Relaxed structures: BiOF

In BiOF, every Bi atom was replaced by As or Sb. Each began in the structure of BiOF, and the atoms and the lattice relaxed within its symmetry.

BiOF (R-3m), relaxed in N12 (VASP):
{"group": "R-3m", "cell": {"a": 3.961, "c": 20.224}, "sites": [["Bi", "6c", 0, 0, 0.2387], ["F", "6c", 0, 0, 0.3794], ["O", "6c", 0, 0, 0.1286]]}

BiOF (R-3m), relaxed in PBEsol+D3(BJ) (SIESTA):
{"group": "R-3m", "cell": {"a": 3.97, "c": 19.968}, "sites": [["Bi", "6c", 0, 0, 0.2413], ["F", "6c", 0, 0, 0.3745], ["O", "6c", 0, 0, 0.1261]]}

AsOF (R-3m), unstable to distortion according to a learned potential, relaxed in HSE06 (VASP):
{"group": "R-3m", "cell": {"a": 3.795, "c": 18.916}, "sites": [["As", "6c", 0, 0, 0.2298], ["F", "6c", 0, 0, 0.4019], ["O", "6c", 0, 0, 0.1345]]}

AsOF (R-3m), unstable to distortion according to a learned potential, relaxed in PBEsol (Quantum ESPRESSO):
{"group": "R-3m", "cell": {"a": 3.712, "c": 18.894}, "sites": [["As", "6c", 0, 0, 0.2325], ["F", "6c", 0, 0, 0.3911], ["O", "6c", 0, 0, 0.1327]]}

AsOF (R-3m), unstable to distortion according to a learned potential, relaxed in r2SCAN (VASP):
{"group": "R-3m", "cell": {"a": 3.814, "c": 18.347}, "sites": [["As", "6c", 0, 0, 0.2319], ["F", "6c", 0, 0, 0.399], ["O", "6c", 0, 0, 0.1331]]}

AsOF (R-3m), unstable to distortion according to a learned potential, relaxed in N12 (VASP):
{"group": "R-3m", "cell": {"a": 3.702, "c": 19.052}, "sites": [["As", "6c", 0, 0, 0.2312], ["F", "6c", 0, 0, 0.3941], ["O", "6c", 0, 0, 0.1337]]}

AsOF (R-3m), unstable to distortion according to a learned potential, relaxed in PBEsol+D3(BJ) (SIESTA):
{"group": "R-3m", "cell": {"a": 3.696, "c": 18.461}, "sites": [["As", "6c", 0, 0, 0.2366], ["F", "6c", 0, 0, 0.3829], ["O", "6c", 0, 0, 0.1298]]}

SbOF (R-3m), unstable to distortion according to a learned potential, relaxed in HSE06 (VASP) (doubtful: two programs disagree under PBEsol):
{"group": "R-3m", "cell": {"a": 3.992, "c": 20.982}, "sites": [["F", "6c", 0, 0, 0.4094], ["O", "6c", 0, 0, 0.135], ["Sb", "6c", 0, 0, 0.2304]]}

SbOF (R-3m), unstable to distortion according to a learned potential, relaxed in PBEsol (Quantum ESPRESSO) (doubtful: two programs disagree under PBEsol):
{"group": "R-3m", "cell": {"a": 3.942, "c": 20.285}, "sites": [["F", "6c", 0, 0, 0.3948], ["O", "6c", 0, 0, 0.1325], ["Sb", "6c", 0, 0, 0.2345]]}

SbOF (R-3m), unstable to distortion according to a learned potential, relaxed in r2SCAN (VASP) (doubtful: two programs disagree under PBEsol):
{"group": "R-3m", "cell": {"a": 4.017, "c": 20.01}, "sites": [["F", "6c", 0, 0, 0.4115], ["O", "6c", 0, 0, 0.1333], ["Sb", "6c", 0, 0, 0.233]]}

SbOF (R-3m), unstable to distortion according to a learned potential, relaxed in N12 (VASP):
{"group": "R-3m", "cell": {"a": 3.937, "c": 20.704}, "sites": [["F", "6c", 0, 0, 0.4022], ["O", "6c", 0, 0, 0.1344], ["Sb", "6c", 0, 0, 0.2318]]}

SbOF (R-3m), unstable to distortion according to a learned potential, relaxed in PBEsol+D3(BJ) (SIESTA):
{"group": "R-3m", "cell": {"a": 3.911, "c": 19.686}, "sites": [["F", "6c", 0, 0, 0.3826], ["O", "6c", 0, 0, 0.1295], ["Sb", "6c", 0, 0, 0.2388]]}
